Relaxed structures: In2CO

Biaxial strain was applied to In2CO in the (001) plane. Positive strain is tensile. The atoms and the rest of the lattice relaxed, so that the only stress is the imposed one.

In2CO (P4/mmm), -2% biaxial strain in the (001) plane, relaxed in PBE (GPAW):
{"group": "P4/mmm", "cell": {"a": 3.37, "c": 4.722}, "sites": [["C", "1d", 0.5, 0.5, 0.5], ["In", "1b", 0, 0, 0.5], ["In", "1c", 0.5, 0.5, 0], ["O", "1a", 0, 0, 0]]}

In2CO (P4/mmm), -1% biaxial strain in the (001) plane, relaxed in PBE (GPAW):
{"group": "P4/mmm", "cell": {"a": 3.405, "c": 4.684}, "sites": [["C", "1d", 0.5, 0.5, 0.5], ["In", "1b", 0, 0, 0.5], ["In", "1c", 0.5, 0.5, 0], ["O", "1a", 0, 0, 0]]}

In2CO (P4/mmm), +1% biaxial strain in the (001) plane, relaxed in PBE (GPAW):
{"group": "P4/mmm", "cell": {"a": 3.473, "c": 4.615}, "sites": [["C", "1d", 0.5, 0.5, 0.5], ["In", "1b", 0, 0, 0.5], ["In", "1c", 0.5, 0.5, 0], ["O", "1a", 0, 0, 0]]}

In2CO (P4/mmm), +2% biaxial strain in the (001) plane, relaxed in PBE (GPAW):
{"group": "P4/mmm", "cell": {"a": 3.508, "c": 4.584}, "sites": [["C", "1d", 0.5, 0.5, 0.5], ["In", "1b", 0, 0, 0.5], ["In", "1c", 0.5, 0.5, 0], ["O", "1a", 0, 0, 0]]}

In2CO (P4/mmm), +2% biaxial strain in the (001) plane, other dimensions held, relaxed in PBE (GPAW):
{"group": "P4/mmm", "cell": {"a": 3.508, "c": 4.648}, "sites": [["C", "1d", 0.5, 0.5, 0.5], ["In", "1b", 0, 0, 0.5], ["In", "1c", 0.5, 0.5, 0], ["O", "1a", 0, 0, 0]]}
